Relaxed structures: NiGe

Films of NiGe with (001) faces were cut to different thicknesses. Each has the bulk's composition, and bare surfaces. The in-plane lattice was held at the bulk's, and all atoms relaxed.

The (001) surface of NiGe (Pnma), 5.7 Å film, relaxed in r2SCAN (VASP):
8
Lattice="5.3256 0 0 0 3.4332 0 0 0 17.7244" pbc="T T F"
Ge 3.627 0.858 6.583
Ni 5.11 2.575 7.318
Ni 2.646 2.575 7.832
Ge 1.081 0.858 8.156
Ge 4.244 2.575 9.568
Ni 2.679 0.858 9.893
Ni 0.215 0.858 10.406
Ge 1.699 2.575 11.142

The (001) surface of NiGe (Pnma), 8.6 Å film, relaxed in r2SCAN (VASP):
12
Lattice="5.3256 0 0 0 3.4332 0 0 0 20.591" pbc="T T F"
Ge 3.691 0.858 6.481
Ni 5.202 2.575 7.207
Ni 2.667 2.575 7.724
Ge 1.074 0.858 8.233
Ge 4.288 2.575 9.38
Ni 2.683 0.858 9.961
Ni 0.02 0.858 10.63
Ge 1.625 2.575 11.211
Ge 3.737 0.858 12.358
Ni 0.004 2.575 12.867
Ni 2.539 2.575 13.384
Ge 1.028 0.858 14.11
